Relaxed structures: Ag2AuCu5

Hydrostatic pressure was applied to Ag2AuCu5. The atoms and the lattice relaxed at each pressure.

Ag2AuCu5 (Amm2), relaxed in PBEsol (VASP):
{"group": "Amm2", "cell": {"a": 3.771, "b": 7.45, "c": 7.659}, "sites": [["Ag", "2a", 0, 0, 0.4977], ["Ag", "2b", 0.5, 0, 0.2404], ["Au", "2b", 0.5, 0, 0.7611], ["Cu", "2a", 0, 0, 0.0005], ["Cu", "4d", 0, 0.2491, 0.7492], ["Cu", "4e", 0.5, 0.2476, 0.0009]]}

Ag2AuCu5 (Amm2), relaxed in LDA (GPAW):
{"group": "Amm2", "cell": {"a": 3.734, "b": 7.364, "c": 7.578}, "sites": [["Ag", "2a", 0, 0, 0.497], ["Ag", "2b", 0.5, 0, 0.2402], ["Au", "2b", 0.5, 0, 0.7613], ["Cu", "2a", 0, 0, 0.0017], ["Cu", "4d", 0, 0.2498, 0.2487], ["Cu", "4e", 0.5, 0.2482, 0.0012]]}

Ag2AuCu5 (Amm2), relaxed in r2SCAN+D3(BJ) (GPAW):
{"group": "Amm2", "cell": {"a": 3.784, "b": 7.445, "c": 7.698}, "sites": [["Ag", "2a", 0, 0, 0.4971], ["Ag", "2b", 0.5, 0, 0.2402], ["Au", "2b", 0.5, 0, 0.7613], ["Cu", "2a", 0, 0, 0.0014], ["Cu", "4d", 0, 0.2497, 0.7488], ["Cu", "4e", 0.5, 0.2475, 0.0012]]}

Ag2AuCu5 (Amm2), at 5 GPa, relaxed in r2SCAN (VASP):
{"group": "Amm2", "cell": {"a": 3.763, "b": 7.395, "c": 7.656}, "sites": [["Ag", "2a", 0, 0, 0.4973], ["Ag", "2b", 0.5, 0, 0.2404], ["Au", "2b", 0.5, 0, 0.7613], ["Cu", "2a", 0, 0, 0.0009], ["Cu", "4d", 0, 0.2491, 0.749], ["Cu", "4e", 0.5, 0.2471, 0.001]]}

Ag2AuCu5 (Amm2), at 5 GPa, relaxed in PBEsol (VASP):
{"group": "Amm2", "cell": {"a": 3.736, "b": 7.37, "c": 7.582}, "sites": [["Ag", "2a", 0, 0, 0.4976], ["Ag", "2b", 0.5, 0, 0.2405], ["Au", "2b", 0.5, 0, 0.7609], ["Cu", "2a", 0, 0, 0.0009], ["Cu", "4d", 0, 0.2494, 0.7491], ["Cu", "4e", 0.5, 0.2478, 0.001]]}

Ag2AuCu5 (Amm2), at 10 GPa, relaxed in r2SCAN (VASP):
{"group": "Amm2", "cell": {"a": 3.734, "b": 7.32, "c": 7.583}, "sites": [["Ag", "2a", 0, 0, 0.4973], ["Ag", "2b", 0.5, 0, 0.2403], ["Au", "2b", 0.5, 0, 0.7613], ["Cu", "2a", 0, 0, 0.001], ["Cu", "4d", 0, 0.2495, 0.749], ["Cu", "4e", 0.5, 0.2477, 0.001]]}

Ag2AuCu5 (Amm2), at 10 GPa, relaxed in PBEsol (VASP):
{"group": "Amm2", "cell": {"a": 3.707, "b": 7.301, "c": 7.514}, "sites": [["Ag", "2a", 0, 0, 0.4975], ["Ag", "2b", 0.5, 0, 0.2405], ["Au", "2b", 0.5, 0, 0.7609], ["Cu", "2a", 0, 0, 0.0011], ["Cu", "4d", 0, 0.2496, 0.7491], ["Cu", "4e", 0.5, 0.248, 0.001]]}

Ag2AuCu5 (Amm2), at 15 GPa, relaxed in r2SCAN (VASP):
{"group": "Amm2", "cell": {"a": 3.707, "b": 7.258, "c": 7.519}, "sites": [["Ag", "2a", 0, 0, 0.4973], ["Ag", "2b", 0.5, 0, 0.2402], ["Au", "2b", 0.5, 0, 0.7613], ["Cu", "2a", 0, 0, 0.0011], ["Cu", "4d", 0, 0.2497, 0.749], ["Cu", "4e", 0.5, 0.2481, 0.001]]}

Ag2AuCu5 (Amm2), at 15 GPa, relaxed in PBEsol (VASP):
{"group": "Amm2", "cell": {"a": 3.682, "b": 7.239, "c": 7.455}, "sites": [["Ag", "2a", 0, 0, 0.4974], ["Ag", "2b", 0.5, 0, 0.2404], ["Au", "2b", 0.5, 0, 0.7609], ["Cu", "2a", 0, 0, 0.0012], ["Cu", "4d", 0, 0.2498, 0.7491], ["Cu", "4e", 0.5, 0.2483, 0.0009]]}

Ag2AuCu5 (Amm2), at 15 GPa, relaxed in LDA (GPAW):
{"group": "Amm2", "cell": {"a": 3.654, "b": 7.178, "c": 7.399}, "sites": [["Ag", "2a", 0, 0, 0.4967], ["Ag", "2b", 0.5, 0, 0.2402], ["Au", "2b", 0.5, 0, 0.7611], ["Cu", "2a", 0, 0, 0.0022], ["Cu", "4d", 0, 0.2492, 0.2487], ["Cu", "4e", 0.5, 0.2488, 0.0012]]}

Ag2AuCu5 (Amm2), at 15 GPa, relaxed in r2SCAN+D3(BJ) (GPAW):
{"group": "Amm2", "cell": {"a": 3.694, "b": 7.239, "c": 7.493}, "sites": [["Ag", "2a", 0, 0, 0.4969], ["Ag", "2b", 0.5, 0, 0.2403], ["Au", "2b", 0.5, 0, 0.761], ["Cu", "2a", 0, 0, 0.0019], ["Cu", "4d", 0, 0.2496, 0.2488], ["Cu", "4e", 0.5, 0.2483, 0.0012]]}
